Tetragonal Zr5NbAu2 from first principles

This crystal was derived from Nb3Au (Pm-3n) by replacing 83.3% of the Nb by Zr in an ordered pattern.

The geometry is from r2SCAN (VASP, 450 eV cutoff) under symmetry constraints. Single-point runs followed with revTPSS (VASP). Values from PBEsol (Quantum ESPRESSO) and the machine-learned potential MACE-MPA-0 follow a separate relaxation.

Computing times, on virtual CPUs of a shared AMD EPYC server
Method | k-points | One run
r2SCAN (VASP) | 7×7×7 | not given
PBEsol (Quantum ESPRESSO) | 7×7×7 | 2.1 min on 8 CPUs
revTPSS (VASP) | 7×7×7 | not given
OFR2 (VASP) | 7×7×7 | not given
MACE-MPA-0 | n/a | under 1 s on 1 CPU
One run is the wall time to compute the 8-atom cell from scratch, at fixed geometry with those k-points, plus any analysis of its bands, orbitals and charges, which differs between methods.

The density of states is a broadened average over interpolated bands, and can be 20% or more from the value at the Fermi level itself.

The crystal is tetragonal (P-4m2). Its primitive cell in POSCAR format:
Zr5NbAu2
1.0
5.4684 0 0
0 5.4684 0
0 0 5.4265
Zr Nb Au
5 1 2
Direct
0.2478 0 0.4942
0.7522 0 0.4942
0.5 0.7478 0.0058
0.5 0.2522 0.0058
0 0.5 0.75
0 0.5 0.25
0 0 0.9963
0.5 0.5 0.5037

Method | Formation energy (eV/atom) | Volume per atom (Å³) | Bulk modulus (GPa) | Density of states within 0.4 eV of E_F (states/eV per atom)
r2SCAN | −0.347 | 20.28 | n/a | 0.83
PBEsol | −0.353 | 19.65 | n/a | 0.90
MACE-MPA-0 | −0.286 | 20.08 | 134 | n/a
revTPSS | n/a | n/a | n/a | 0.92

It has no band gap in r2SCAN, and the states at the Fermi level are mainly Zr d.

At 0 K, MACE-MPA-0 finds no imaginary vibration in a supercell of 64 atoms. Its r2SCAN energy of mixing from Nb3Au and Zr3Au in the Pm-3n structure is −5 meV/atom.